Ag5Au3Al6 (Amm2)

This crystal was modelled from Au4Al3 (I4/mmm) by replacing 62.5% of the Au by Ag in an ordered pattern.

We optimised the atoms and lattice with plane-wave PBEsol in VASP, keeping the symmetry. For comparison we relaxed it with the machine-learned potential SevenNet-0 and r2SCAN (VASP).

Computing times, on virtual CPUs of a shared Intel Xeon server
Method | k-points | One run
PBEsol (VASP) | 6×6×6 | 5.9 min on 1 CPU
r2SCAN (VASP) | 6×6×6 | 3 min on 6 CPUs
mBEEF (VASP) | 6×6×6 | 6 min on 2 CPUs
SevenNet-0 | n/a | under 1 s on 1 CPU
One run is the wall time to compute the 14-atom cell from scratch, at fixed geometry with those k-points, plus any analysis of its bands, orbitals and charges, which differs between methods.

A machine-learned potential finds that this structure, once disturbed, distorts and gains at least 7 meV per atom. The density of states is a broadened average over interpolated bands, and can be 20% or more from the value at the Fermi level itself.

The crystal is orthorhombic (Amm2). Its primitive cell in POSCAR format:
Ag5Au3Al6
1.0
-3.4154 3.4154 0
-3.4152 -3.4152 0
1.7076 1.7076 9.684
Al Ag Au
6 5 3
Direct
0 0.002 0.004
0.5 0.5041 0.0081
0 0.29 0.5801
0.5 0.79 0.5801
0.5 0.2102 0.4205
0 0.7091 0.4183
0 0.1509 0.3018
0.5 0.6513 0.3026
0.5 0.3514 0.7028
0 0.4279 0.8558
0.5 0.9279 0.8558
0 0.846 0.6921
0.5 0.0696 0.1393
0 0.5695 0.139

Property | Method and value
Formation energy (eV/atom) | PBEsol gives −0.215, SevenNet-0 gives −0.194, r2SCAN gives −0.159
Volume per atom (Å³) | PBEsol gives 16.14, SevenNet-0 gives 16.88, r2SCAN gives 16.37
Density of states within 0.4 eV of E_F (states/eV per atom) | PBEsol gives 0.23, r2SCAN gives 0.22

It has no band gap in PBEsol.

At 0 K, SevenNet-0 finds it unstable, with imaginary vibration at the zone centre (down to 47i cm⁻¹).